Computed properties of ScHfH4 (R-3m)

This crystal was derived from ScTiH4 (R-3m; itself made from TiH2 by substitution) by replacing Ti by Hf.

PBEsol: plane-wave DFT (ABINIT), gave the structure
PET-MAD-S 1.6: machine-learned potential, relaxed for itself

Computing times, on virtual CPUs of a shared server
Method | k-points | One run
PBEsol (ABINIT) | 13×13×13 | 3.4 min on 16 CPUs
r2SCAN (VASP) | 13×13×13 | not given
PET-MAD-S 1.6 | n/a | under 1 s on 1 CPU
One run is the wall time to compute the 6-atom cell from scratch, at fixed geometry with those k-points, plus any analysis of its bands, orbitals and charges, which differs between methods.

The density of states is a broadened average over interpolated bands, and can be 20% or more from the value at the Fermi level itself.

{"space_group": "R-3m (No. 166, hexagonal axes)", "abc_angstrom": [3.31, 3.31, 16.32], "angles": [90, 90, 120], "sites": [["H", "6c", 0, 0, 0.3768], ["H", "6c", 0, 0, 0.1256], ["Sc", "3a", 0, 0, 0], ["Hf", "3b", 0, 0, 0.5]]}

Property | Method and value
Formation energy (eV/atom) | PBEsol gives −0.696, PET-MAD-S 1.6 gives −0.625
Volume per atom (Å³) | PBEsol gives 8.60, PET-MAD-S 1.6 gives 8.81
Bulk modulus (GPa) | PET-MAD-S 1.6 gives 100
Density of states at E_F (states/eV per atom) | PBEsol gives 0.21

It has no band gap in PBEsol, and the states at the Fermi level are mainly Hf d and Sc d.

At 0 K, PET-MAD-S 1.6 finds no imaginary vibration in a supercell of 24 atoms.